Crystal record: BaLi2O2 (I41/amd)

This crystal was derived from BaCu2O2 (I41/amd) by replacing Cu by Li.

Structure relaxed by r2SCAN in the program VASP. Also run on that structure: the hybrid HSE06 (VASP). Relaxed separately: PBEsol (Quantum ESPRESSO) and the machine-learned potential MACE-MPA-0.

Computing times, on virtual CPUs of a shared Intel Xeon server
Method | k-points | One run
r2SCAN (VASP) | 6×6×6 | not given
PBEsol (Quantum ESPRESSO) | 6×6×6 | 1.9 min on 4 CPUs
rSCAN (Quantum ESPRESSO) | 6×6×6 | 7.3 min on 6 CPUs
HSE06 (VASP) | 4×4×4 | not given
MACE-MPA-0 | n/a | under 1 s on 1 CPU
One run is the wall time to compute the 10-atom cell from scratch, at fixed geometry with those k-points, plus any analysis of its bands, orbitals and charges, which differs between methods.

Property | Method and value
Band gap (eV) | r2SCAN gives 3.39, HSE06 gives 4.22, PBEsol gives 2.76
Formation energy (eV/atom) | r2SCAN gives −2.151, PBEsol gives −1.986, MACE-MPA-0 gives −2.005
Volume per atom (Å³) | r2SCAN gives 15.84, PBEsol gives 15.61, MACE-MPA-0 gives 16.28
Bulk modulus (GPa) | MACE-MPA-0 gives 56
Harmonic-mean electron mass (m_e) | r2SCAN gives 0.452, PBEsol gives 0.422
Harmonic-mean hole mass (m_e) | r2SCAN gives 1.16, PBEsol gives 1.09
Shear modulus (GPa) | MACE-MPA-0 gives 26

In r2SCAN the gap is direct; the valence edge is mainly O p; the conduction edge is mainly O s, Li s and Ba s.

At 0 K, local-orbital WC in the program SIESTA finds it unstable, with imaginary vibration at the zone centre (down to 60i cm⁻¹).

The crystal is tetragonal (I41/amd). Its primitive cell in POSCAR format:
BaLi2O2
1.0
-2.79 5.0865 -2.79
2.79 5.0865 2.79
2.79 -5.0865 -2.79
O Li Ba
4 4 2
Direct
0.7377 0.7377 0
0.4877 0.9877 0.5
0.0123 0.5123 0.5
0.2623 0.2623 0
0.375 0.625 0.25
0.875 0.625 0.25
0.375 0.125 0.75
0.375 0.625 0.75
0 0 0
0.75 0.25 0.5

Ba has 6 O at 2.67 to 2.79 Å.